Triclinic RhLiZnGa from first principles

This crystal was built from RhZn2Ga (P21/m) by making a 2 + 2 superlattice of Zn and Li (010) planes (on the ordered crystal's own axes).

How was it computed?
We optimised the atoms and lattice with plane-wave r2SCAN in VASP, keeping the symmetry. For comparison we relaxed it with the machine-learned potential PET-OMAD-S.

Computing times, on virtual CPUs of a shared Intel Xeon server
Method | k-points | One run
r2SCAN (VASP) | 7×6×4 | 8.6 min on 16 CPUs
PET-OMAD-S | n/a | under 1 s on 1 CPU
One run is the wall time to compute the 16-atom cell from scratch, at fixed geometry with those k-points, plus any analysis of its bands, orbitals and charges, which differs between methods.

The density of states is a broadened average over interpolated bands, and can be 20% or more from the value at the Fermi level itself.

Where are the atoms?
The crystal is triclinic (P-1). Its primitive cell in POSCAR format:
RhLiZnGa
1.0
0.7274 -4.901 -0.0282
-5.3119 -0.1851 -0.037
-0.0587 -0.0549 -8.4409
Li Zn Ga Rh
4 4 4 4
Direct
0.8761 0.3238 0.6291
0.1239 0.6762 0.3709
0.3485 0.4928 0.6199
0.6515 0.5072 0.3801
0.8942 0.3364 0.1275
0.1058 0.6636 0.8725
0.3895 0.4669 0.1347
0.6105 0.5331 0.8653
0.3275 0.9885 0.6209
0.3316 0.9555 0.1279
0.6684 0.0445 0.8721
0.6725 0.0115 0.3791
0.832 0.8321 0.6338
0.8176 0.8211 0.1163
0.1824 0.1789 0.8837
0.168 0.1679 0.3662

What is known of its stability?
At 0 K, PET-OMAD-S finds no imaginary vibration in a supercell of 64 atoms.

What does the calculation predict?
Method | Formation energy (eV/atom) | Volume per atom (Å³) | Bulk modulus (GPa) | Density of states within 0.4 eV of E_F (states/eV per atom)
r2SCAN | −0.455 | 13.80 | n/a | 0.26
PET-OMAD-S | −0.430 | 13.56 | 100 | n/a

It has no band gap in r2SCAN.